Relaxed structures: Mn2STe

Shear strain was applied to Mn2STe between [11-20] and [0001]. The strain is the decrease of the right angle between them, in hundredths of a radian. Only the atoms relaxed in the strained cells.

Mn2STe (P-6m2), spin-polarized, relaxed in PBE (VASP):
{"group": "P-6m2", "cell": {"a": 3.772, "c": 6.359}, "sites": [["Mn", "2h", "1/3", "2/3", 0.218], ["S", "1a", 0, 0, 0], ["Te", "1f", "2/3", "1/3", 0.5]]}

Mn2STe (P-6m2), +1.2% shear strain between [11-20] and [0001], spin-polarized, relaxed in PBE (VASP):
{"group": "C2", "cell": {"a": 3.774, "b": 6.536, "c": 6.356, "beta": 90.69}, "sites": [["Mn", "4c", 0.0045, 0.6666, 0.2819], ["S", "2b", 0, 0.3335, 0.5], ["Te", "2a", 0, 0, 0]]}

Mn2STe (P-6m2), +2.4% shear strain between [11-20] and [0001], spin-polarized, relaxed in PBE (VASP):
{"group": "C2", "cell": {"a": 3.774, "b": 6.536, "c": 6.356, "beta": 91.38}, "sites": [["Mn", "4c", 0.01, 0.6663, 0.2819], ["S", "2b", 0, 0.3342, 0.5], ["Te", "2a", 0, 0, 0]]}

Mn2STe (P-6m2), +3.6% shear strain between [11-20] and [0001], spin-polarized, relaxed in PBE (VASP):
4
Lattice="1.8868 0.034 3.268 1.8868 0.034 -3.268 0.1144 6.356 0" pbc="T T T"
S 1.944 3.212 -1.077
Te 0 0 0
Mn 1.861 1.824 1.083
Mn 2.027 4.6 1.083
